Relaxed structures: SnGe2SiO8

In SnGe2SiO8, a fraction x of the Ge atoms was replaced by C. Every composition used one cell of 12 atoms with 2 of these sites, and the atoms and the lattice relaxed.

SnGeCSiO8 (Imm2), relaxed in PBEsol (VASP):
{"group": "Imm2", "cell": {"a": 5.97, "b": 6.739, "c": 7.002}, "sites": [["C", "2b", 0, 0.5, 0.0106], ["Ge", "2a", 0, 0, 0.0633], ["O", "4c", 0.2019, 0, 0.8438], ["O", "4c", 0.2333, 0, 0.2106], ["O", "4d", 0, 0.1974, 0.5407], ["O", "4d", 0, 0.3272, 0.0173], ["Si", "2a", 0, 0, 0.6681], ["Sn", "2b", 0, 0.5, 0.5331]]}
